Relaxed structures: HfV2Ga4

In HfV2Ga4, every Hf atom was replaced by Sc, Ti or Zr. Each began in the structure of HfV2Ga4, and the atoms and the lattice relaxed within its symmetry.

HfV2Ga4 (I4/mmm), relaxed in LDA (GPAW):
{"group": "I4/mmm", "cell": {"a": 6.333, "c": 5.086}, "sites": [["Ga", "8h", 0.1982, 0.1982, 0.5], ["Hf", "2a", 0, 0, 0], ["V", "4d", 0, 0.5, 0.25]]}

HfV2Ga4 (I4/mmm), relaxed in SG4 (VASP):
{"group": "I4/mmm", "cell": {"a": 6.384, "c": 5.121}, "sites": [["Ga", "8h", 0.1973, 0.1973, 0.5], ["Hf", "2a", 0, 0, 0], ["V", "4d", 0, 0.5, 0.25]]}

HfV2Ga4 (I4/mmm), relaxed in r2SCAN+SOC (our DFT code):
{"group": "I4/mmm", "cell": {"a": 6.403, "c": 5.148}, "sites": [["Ga", "8h", 0.197, 0.197, 0.5], ["Hf", "2a", 0, 0, 0], ["V", "4d", 0, 0.5, 0.25]]}

HfV2Ga4 (I4/mmm), relaxed in HSE06 (our DFT code):
{"group": "I4/mmm", "cell": {"a": 6.414, "c": 5.145}, "sites": [["Ga", "8h", 0.1976, 0.1976, 0.5], ["Hf", "2a", 0, 0, 0], ["V", "4d", 0, 0.5, 0.25]]}

ScV2Ga4 (I4/mmm), relaxed in LDA (GPAW):
{"group": "I4/mmm", "cell": {"a": 6.36, "c": 5.088}, "sites": [["Ga", "8h", 0.2006, 0.2006, 0.5], ["Sc", "2a", 0, 0, 0], ["V", "4d", 0, 0.5, 0.25]]}

ScV2Ga4 (I4/mmm), relaxed in SG4 (VASP):
{"group": "I4/mmm", "cell": {"a": 6.422, "c": 5.129}, "sites": [["Ga", "8h", 0.1994, 0.1994, 0.5], ["Sc", "2a", 0, 0, 0], ["V", "4d", 0, 0.5, 0.25]]}

ScV2Ga4 (I4/mmm), relaxed in r2SCAN+SOC (our DFT code):
{"group": "I4/mmm", "cell": {"a": 6.448, "c": 5.152}, "sites": [["Ga", "8h", 0.1991, 0.1991, 0.5], ["Sc", "2a", 0, 0, 0], ["V", "4d", 0, 0.5, 0.25]]}

TiV2Ga4 (I4/mmm), relaxed in PBEsol (our DFT code):
{"group": "I4/mmm", "cell": {"a": 6.296, "c": 5.1}, "sites": [["Ga", "8h", 0.2014, 0.2014, 0.5], ["Ti", "2a", 0, 0, 0], ["V", "4d", 0, 0.5, 0.25]]}

TiV2Ga4 (I4/mmm), relaxed in LDA (GPAW):
{"group": "I4/mmm", "cell": {"a": 6.246, "c": 5.072}, "sites": [["Ga", "8h", 0.2026, 0.2026, 0.5], ["Ti", "2a", 0, 0, 0], ["V", "4d", 0, 0.5, 0.25]]}

TiV2Ga4 (I4/mmm), relaxed in SG4 (VASP):
{"group": "I4/mmm", "cell": {"a": 6.308, "c": 5.102}, "sites": [["Ga", "8h", 0.2012, 0.2012, 0.5], ["Ti", "2a", 0, 0, 0], ["V", "4d", 0, 0.5, 0.25]]}

TiV2Ga4 (I4/mmm), relaxed in r2SCAN+SOC (our DFT code):
{"group": "I4/mmm", "cell": {"a": 6.328, "c": 5.125}, "sites": [["Ga", "8h", 0.201, 0.201, 0.5], ["Ti", "2a", 0, 0, 0], ["V", "4d", 0, 0.5, 0.25]]}

TiV2Ga4 (I4/mmm), relaxed in HSE06 (our DFT code):
{"group": "I4/mmm", "cell": {"a": 6.324, "c": 5.121}, "sites": [["Ga", "8h", 0.2023, 0.2023, 0.5], ["Ti", "2a", 0, 0, 0], ["V", "4d", 0, 0.5, 0.25]]}

ZrV2Ga4 (I4/mmm), relaxed in LDA (GPAW):
{"group": "I4/mmm", "cell": {"a": 6.355, "c": 5.088}, "sites": [["Ga", "8h", 0.1983, 0.1983, 0.5], ["V", "4d", 0, 0.5, 0.25], ["Zr", "2a", 0, 0, 0]]}

ZrV2Ga4 (I4/mmm), relaxed in SG4 (VASP):
{"group": "I4/mmm", "cell": {"a": 6.41, "c": 5.125}, "sites": [["Ga", "8h", 0.1972, 0.1972, 0.5], ["V", "4d", 0, 0.5, 0.25], ["Zr", "2a", 0, 0, 0]]}

ZrV2Ga4 (I4/mmm), relaxed in r2SCAN+SOC (our DFT code):
{"group": "I4/mmm", "cell": {"a": 6.434, "c": 5.156}, "sites": [["Ga", "8h", 0.1969, 0.1969, 0.5], ["V", "4d", 0, 0.5, 0.25], ["Zr", "2a", 0, 0, 0]]}
